Relaxed structures: MgSnZn2O4

A uniaxial stress strained MgSnZn2O4 along [001]. Positive strain is tensile. The atoms and the rest of the lattice relaxed, so that the only stress is the imposed one.

MgSnZn2O4 (P-42m), -1.6% uniaxial strain along [001], relaxed in PBE (Quantum ESPRESSO):
{"group": "P-42m", "cell": {"a": 4.889, "c": 4.675}, "sites": [["Mg", "1a", 0, 0, 0], ["O", "4n", 0.229, 0.229, 0.7315], ["Sn", "1d", 0.5, 0.5, 0], ["Zn", "2f", 0, 0.5, 0.5]]}

MgSnZn2O4 (P-42m), -0.8% uniaxial strain along [001], relaxed in PBE (Quantum ESPRESSO):
{"group": "P-42m", "cell": {"a": 4.873, "c": 4.713}, "sites": [["Mg", "1a", 0, 0, 0], ["O", "4n", 0.229, 0.229, 0.7316], ["Sn", "1d", 0.5, 0.5, 0], ["Zn", "2f", 0, 0.5, 0.5]]}

MgSnZn2O4 (P-42m), +0.8% uniaxial strain along [001], relaxed in PBE (Quantum ESPRESSO):
{"group": "P-42m", "cell": {"a": 4.843, "c": 4.789}, "sites": [["Mg", "1a", 0, 0, 0], ["O", "4n", 0.2289, 0.2289, 0.7319], ["Sn", "1d", 0.5, 0.5, 0], ["Zn", "2f", 0, 0.5, 0.5]]}

MgSnZn2O4 (P-42m), +1.6% uniaxial strain along [001], relaxed in PBE (Quantum ESPRESSO):
{"group": "P-42m", "cell": {"a": 4.828, "c": 4.827}, "sites": [["Mg", "1a", 0, 0, 0], ["O", "4n", 0.2288, 0.2288, 0.7321], ["Sn", "1d", 0.5, 0.5, 0], ["Zn", "2f", 0, 0.5, 0.5]]}

MgSnZn2O4 (P-42m), +1.6% uniaxial strain along [001], other dimensions held, relaxed in PBE (Quantum ESPRESSO):
{"group": "P-42m", "cell": {"a": 4.858, "c": 4.827}, "sites": [["Mg", "1a", 0, 0, 0], ["O", "4n", 0.2291, 0.2291, 0.7321], ["Sn", "1d", 0.5, 0.5, 0], ["Zn", "2f", 0, 0.5, 0.5]]}
